Computed properties of SrCaPd2Ga4Si2 (C2)

SrCaPd2Ga4Si2 was modelled from CaPdGa2Si (Imm2) by replacing 50% of the Ca by Sr in an ordered pattern.

Structure relaxed by r2SCAN in our DFT code. Relaxed separately: the hybrid HSE06 (our DFT code), PBEsol (our DFT code) and the machine-learned potential PET-OMat-S.

Computing times, on virtual CPUs of a shared AMD EPYC server
Method | k-points | One run
r2SCAN (our DFT code) | 8×7×8 | 2.8 min on 2 CPUs
PBEsol (our DFT code) | 8×7×8 | 3 min on 1 CPU
MS-PBEl (VASP) | 8×7×8 | not given
r2SCAN+SOC (our DFT code) | 8×7×8 | 2.3 min on 6 CPUs
HISS (our DFT code) | 8×7×8 | 1.9 min on 12 CPUs
HSE06 (our DFT code) | 8×7×8 | 88 s on 16 CPUs
PET-OMat-S | n/a | under 1 s on 1 CPU
One run is the wall time to compute the 10-atom cell from scratch, at fixed geometry with those k-points, plus any analysis of its bands, orbitals and charges, which differs between methods.

HSE06 tends to make a metal's bands too wide and its moments too large, so a GGA is often nearer to measurement. The density of states is a broadened average over interpolated bands, and can be 20% or more from the value at the Fermi level itself. A review of the runs doubts the volume per atom and density of states from MS-PBEl (VASP), as this method may have relaxed the cell to another structure than the given one.

The crystal is monoclinic (C2). Its primitive cell in fractional coordinates:
a, b, c = 5.927, 5.946, 6.101 Å; α, β, γ = 89.38°, 119.06°, 91.28°
Si 0.1165 0.5 0.233
Si 0.6159 0 0.2317
Sr 0.9982 0 0.9964
Ca 0.4981 0.5 0.9963
Ga 0.3819 0 0.7639
Ga 0.8859 0.5 0.7718
Ga 0.5001 0.7468 0.4971
Ga 0.9969 0.2532 0.4971
Pd 0.9834 0.7448 0.475
Pd 0.4917 0.2552 0.475

Property | r2SCAN | HSE06 | PBEsol | PET-OMat-S
Formation energy (eV/atom) | −0.609 | −0.625 | −0.605 | −0.553
Volume per atom (Å³) | 18.79 | 18.92 | 18.39 | 19.36
Bulk modulus (GPa) | 85 | n/a | 86 | 69
Density of states within 0.4 eV of E_F (states/eV per atom) | 0.30 | 0.25 | 0.32 | n/a
Shear modulus (GPa) | 39 | n/a | 38 | 30
Debye temperature from elasticity (K) | 319 | n/a | 313 | 280

It has no band gap in r2SCAN. It has none in HISS or HSE06 either.

At 0 K, PBEsol finds no imaginary vibration at the zone centre. Its r2SCAN energy of mixing from CaPdGa2Si and SrPdGa2Si in the Imm2 structure is +4 meV/atom.